Relaxed structures: Mo2Pt4NiSi5

In Mo2Pt4NiSi5, one Si atom in 10 (site 5 of 5) was replaced by Ge or Sb. All runs used one cell of 24 atoms, in which the atoms and the lattice relaxed.

Mo2Pt4NiSi5 (Pm), relaxed in PBEsol (VASP):
{"group": "Pm", "cell": {"a": 5.438, "b": 3.428, "c": 9.292, "beta": 91.62}, "sites": [["Mo", "1a", 0.0057, 0, 0.5974], ["Mo", "1a", 0.5081, 0, 0.392], ["Ni", "1b", 0.1536, 0.5, 0.7832], ["Pt", "1a", 0.0009, 0, 0.2879], ["Pt", "1a", 0.4979, 0, 0.7136], ["Pt", "1b", 0.4992, 0.5, 0.9716], ["Pt", "1b", 0.9935, 0.5, 0.0378], ["Si", "1a", 0.3337, 0, 0.1219], ["Si", "1a", 0.8722, 0, 0.8652], ["Si", "1b", 0.1834, 0.5, 0.4399], ["Si", "1b", 0.6739, 0.5, 0.5706], ["Si", "1b", 0.6804, 0.5, 0.2191]]}

Ge substituting for Si (site 5 of 5) in Mo2Pt4NiSi5 (Pm), 1 in 10, relaxed in r2SCAN (VASP):
24
Lattice="-5.4844 3.4298 0.0777 5.4844 3.4298 -0.0777 0.1309 -3.4298 -9.4091" pbc="T T T"
Pt 2.895 1.695 -9.226
Pt -2.589 1.735 -9.148
Si 0.813 0 -8.119
Ge 0.814 3.43 -8.15
Ni -0.761 -1.685 -7.367
Ni -0.761 1.685 -7.367
Pt 2.83 0 -6.749
Pt -2.614 0 -6.619
Mo 0.055 0 -5.61
Mo 0.045 3.43 -5.604
Si 1.875 1.715 -5.379
Si -3.609 1.715 -5.301
Si 4.534 1.715 -4.199
Si -0.95 1.714 -4.121
Mo 2.746 3.43 -3.71
Mo -2.741 3.43 -3.64
Pt 0.024 0 -2.704
Pt 0.019 3.43 -2.725
Si 1.77 1.718 -2.083
Si -3.714 1.712 -2.006
Si 3.688 3.43 -1.22
Si -1.82 3.43 -1.136
Pt 0.045 1.781 -0.37
Pt 0.045 5.079 -0.37

Ge substituting for Si (site 5 of 5) in Mo2Pt4NiSi5 (Pm), 1 in 10, relaxed in PBEsol (VASP):
24
Lattice="-5.4448 3.432 0.0728 5.4448 3.432 -0.0728 0.1228 -3.432 -9.3244" pbc="T T T"
Pt 2.838 1.693 -9.101
Pt -2.607 1.739 -9.028
Si 0.821 0 -8.064
Ge 0.811 3.432 -8.092
Ni -0.748 -1.686 -7.299
Ni -0.748 1.686 -7.299
Pt 2.832 0 -6.679
Pt -2.579 0 -6.562
Mo 0.05 0 -5.566
Mo 0.04 3.432 -5.56
Si -3.595 1.715 -5.26
Si 1.85 1.717 -5.333
Si 4.501 1.717 -4.159
Si -0.944 1.715 -4.086
Mo 2.727 3.432 -3.679
Mo -2.721 3.432 -3.613
Pt 0.031 0 -2.684
Pt 0.026 3.432 -2.705
Si 1.762 1.72 -2.066
Si -3.683 1.712 -1.993
Si 3.656 3.432 -1.19
Si -1.82 3.432 -1.115
Pt 0.016 1.78 -0.387
Pt 0.016 5.084 -0.387

Sb substituting for Si (site 5 of 5) in Mo2Pt4NiSi5 (Pm), 1 in 10, relaxed in r2SCAN (VASP):
24
Lattice="-5.5026 3.4383 0.0705 5.5026 3.4383 -0.0705 0.1177 -3.4383 -9.52" pbc="T T T"
Pt 2.892 1.665 -9.36
Pt -2.61 1.773 -9.289
Sb -4.662 0 -8.203
Si 0.803 0 -8.169
Ni -0.795 -1.629 -7.457
Ni -0.795 1.629 -7.457
Pt 2.826 0 -6.815
Pt -2.582 0 -6.589
Mo 0.067 0 -5.65
Mo 0.043 3.438 -5.635
Si 1.882 1.711 -5.405
Si -3.62 1.727 -5.335
Si -0.955 1.716 -4.168
Si 4.548 1.722 -4.238
Mo -2.755 3.438 -3.679
Mo 2.756 3.438 -3.736
Pt 0.008 3.438 -2.788
Pt 0.022 0 -2.736
Si 1.764 1.732 -2.12
Si -3.739 1.706 -2.05
Si 3.711 3.438 -1.264
Si -1.864 3.438 -1.179
Pt 0.017 1.894 -0.431
Pt 0.017 4.983 -0.431

Sb substituting for Si (site 5 of 5) in Mo2Pt4NiSi5 (Pm), 1 in 10, relaxed in PBEsol (VASP):
24
Lattice="-5.4684 3.4339 0.0669 5.4684 3.4339 -0.0669 0.1119 -3.4339 -9.4407" pbc="T T T"
Pt 2.84 1.648 -9.238
Pt -2.628 1.786 -9.171
Sb -4.636 0 -8.149
Si 0.83 0 -8.119
Ni -0.782 -1.621 -7.4
Ni -0.782 1.621 -7.4
Pt 2.843 0 -6.741
Pt -2.556 0 -6.538
Mo 0.067 0 -5.613
Mo 0.041 3.434 -5.597
Si 1.86 1.711 -5.359
Si -3.608 1.723 -5.293
Si 4.517 1.721 -4.206
Si -0.952 1.713 -4.14
Mo -2.738 3.434 -3.65
Mo 2.741 3.434 -3.705
Pt 0.013 3.434 -2.772
Pt 0.031 0 -2.721
Si 1.756 1.733 -2.102
Si -3.713 1.701 -2.035
Si -1.871 3.434 -1.155
Si 3.694 3.434 -1.238
Pt -0.012 1.888 -0.446
Pt -0.012 4.98 -0.446
